Relaxed structures: Sb2Se3

Films of Sb2Se3 with (010) faces were cut to different thicknesses. Each has the bulk's composition, and bare surfaces. The in-plane lattice was held at the bulk's, and all atoms relaxed.

Sb2Se3 (P21/m), relaxed in HSE06:
{"group": "P2_1/m", "cell": {"a": 6.924, "b": 4.007, "c": 10.882, "beta": 97.19}, "sites": [["Sb", "2e", 0.1552, 0.75, 0.1309], ["Sb", "2e", 0.2574, 0.75, 0.4868], ["Se", "2e", 0.0677, 0.25, 0.3125], ["Se", "2e", 0.211, 0.25, 0.9515], ["Se", "2e", 0.441, 0.25, 0.6396]]}

The (010) surface of Sb2Se3 (P21/m), 4.0 Å film, relaxed in HSE06:
10
Lattice="10.8644 0.0687 0 -0.9166 6.8863 0 0 0 14.9932" pbc="T T F"
Se 6.45 2.903 6.514
Sb 4.915 5.037 6.603
Sb 8.566 6.193 6.592
Se 3.451 0.516 6.847
Se 10.461 1.692 6.755
Se 6.497 6.439 8.146
Se -0.513 5.263 8.238
Sb 1.381 0.762 8.401
Sb 5.033 1.918 8.39
Se 3.498 4.052 8.479

The (010) surface of Sb2Se3 (P21/m), 4.0 Å film, relaxed in PBEsol:
10
Lattice="10.5605 0.0185 0 -0.9213 6.7512 0 0 0 14.9932" pbc="T T F"
Se 6.454 2.933 6.626
Sb 4.673 4.955 6.627
Se 3.472 0.442 6.695
Sb 8.203 6.025 6.663
Se 10.111 1.684 6.835
Se -0.471 5.086 8.158
Sb 1.436 0.745 8.33
Se 6.168 6.328 8.298
Sb 4.966 1.815 8.366
Se 3.186 3.836 8.367

The (010) surface of Sb2Se3 (P21/m), 4.0 Å film, relaxed in r2SCAN:
10
Lattice="10.9987 0.1572 0 -0.8708 6.7249 0 0 0 14.9932" pbc="T T F"
Se 6.537 2.806 6.528
Sb 5.061 4.997 6.593
Sb 8.747 6.091 6.602
Se 3.444 0.568 6.809
Se 10.563 1.78 6.75
Se -0.435 5.103 8.243
Se 6.684 6.314 8.184
Sb 1.38 0.791 8.391
Sb 5.067 1.885 8.401
Se 3.591 4.076 8.466

The (010) surface of Sb2Se3 (P21/m), 6.0 Å film, relaxed in HSE06:
15
Lattice="10.8644 0.0687 0 -0.9166 6.8863 0 0 0 16.9864" pbc="T T F"
Se 6.266 3.956 5.353
Se 10.309 0.241 5.543
Sb 8.934 4.988 6.538
Sb 5.269 5.743 6.612
Se 2.76 1.246 6.673
Sb 0.898 0.838 8.493
Sb 4.399 1.95 8.493
Se 3.726 4.559 8.493
Se 0.038 5.103 8.493
Se 7.268 6.203 8.493
Se 2.76 1.246 10.313
Sb 8.934 4.988 10.449
Sb 5.269 5.743 10.375
Se 10.309 0.241 11.443
Se 6.266 3.956 11.633

The (010) surface of Sb2Se3 (P21/m), 6.0 Å film, relaxed in PBEsol:
15
Lattice="10.5605 0.0185 0 -0.9213 6.7512 0 0 0 16.9864" pbc="T T F"
Se 5.956 4.007 5.306
Se 10.169 0.194 5.643
Sb 8.566 4.775 6.529
Sb 4.966 5.78 6.642
Se 2.835 1.091 6.668
Sb 0.929 0.626 8.493
Sb 4.411 1.967 8.493
Se 3.456 4.5 8.493
Se 0.01 4.731 8.493
Se 7.061 6.076 8.493
Se 2.835 1.091 10.319
Sb 4.966 5.78 10.345
Sb 8.566 4.775 10.457
Se 10.169 0.194 11.343
Se 5.956 4.007 11.681

The (010) surface of Sb2Se3 (P21/m), 6.0 Å film, relaxed in r2SCAN:
15
Lattice="10.9987 0.1572 0 -0.8708 6.7249 0 0 0 16.9864" pbc="T T F"
Se 10.394 0.328 5.499
Se 6.339 3.695 5.502
Sb 9.122 4.928 6.554
Sb 5.43 5.648 6.575
Se 2.789 1.325 6.664
Sb 0.944 0.912 8.493
Sb 4.454 2.022 8.493
Se 3.783 4.643 8.493
Se 0.108 4.979 8.493
Se 7.419 6.149 8.493
Se 2.789 1.325 10.323
Sb 9.122 4.928 10.433
Sb 5.43 5.648 10.412
Se 10.394 0.328 11.487
Se 6.339 3.695 11.485

The (010) surface of Sb2Se3 (P21/m), 8.0 Å film, relaxed in HSE06:
20
Lattice="10.8644 0.0687 0 -0.9166 6.8863 0 0 0 18.9796" pbc="T T F"
Se 10.606 1.059 5.924
Se 6.659 2.641 6.413
Sb 5.091 4.714 6.402
Sb 8.758 5.618 6.479
Se 3.622 0.174 6.569
Sb 1.444 0.736 7.878
Se 6.639 6.214 7.948
Se 3.518 3.667 8.13
Sb 5.134 1.579 8.206
Se -0.313 5.177 8.28
Se 10.261 1.778 10.699
Se 6.429 3.288 10.849
Sb 4.814 5.376 10.773
Se 3.309 0.741 11.031
Sb 8.504 6.219 11.102
Se 6.326 6.781 12.411
Sb 1.19 1.337 12.501
Sb 4.857 2.241 12.577
Se 3.289 4.314 12.566
Se -0.658 5.896 13.055

The (010) surface of Sb2Se3 (P21/m), 8.0 Å film, relaxed in PBEsol:
20
Lattice="10.5605 0.0185 0 -0.9213 6.7512 0 0 0 18.9796" pbc="T T F"
Se 10.323 1.026 6.101
Sb 4.899 4.642 6.546
Se 6.64 2.66 6.617
Se 3.643 0.086 6.732
Sb 8.552 5.415 6.681
Sb 1.468 0.78 8.082
Se 6.425 6.158 8.141
Se 3.322 3.507 8.232
Sb 5.128 1.515 8.399
Se -0.262 5.039 8.559
Se 9.902 1.731 10.421
Sb 4.511 5.254 10.581
Se 6.317 3.263 10.747
Se 3.214 0.612 10.839
Sb 8.171 5.989 10.898
Se 5.997 6.684 12.248
Sb 1.087 1.355 12.299
Sb 4.74 2.127 12.434
Se 2.999 4.11 12.362
Se -0.684 5.743 12.879

The (010) surface of Sb2Se3 (P21/m), 8.0 Å film, relaxed in r2SCAN:
20
Lattice="10.9987 0.1572 0 -0.8708 6.7249 0 0 0 18.9796" pbc="T T F"
Se 10.67 1.211 5.975
Se 6.746 2.619 6.433
Sb 5.236 4.741 6.432
Se 3.588 0.284 6.514
Sb 8.942 5.577 6.535
Sb 1.438 0.815 7.893
Se 6.825 6.164 8.046
Se 3.6 3.739 8.137
Sb 5.157 1.588 8.205
Se -0.213 5.056 8.304
Se 10.341 1.826 10.675
Se 6.528 3.143 10.842
Sb 4.971 5.294 10.774
Se 3.303 0.718 10.934
Sb 8.69 6.067 11.087
Sb 1.186 1.305 12.445
Sb 4.892 2.141 12.548
Se 3.382 4.263 12.546
Se 6.539 6.598 12.466
Se -0.542 5.671 13.005
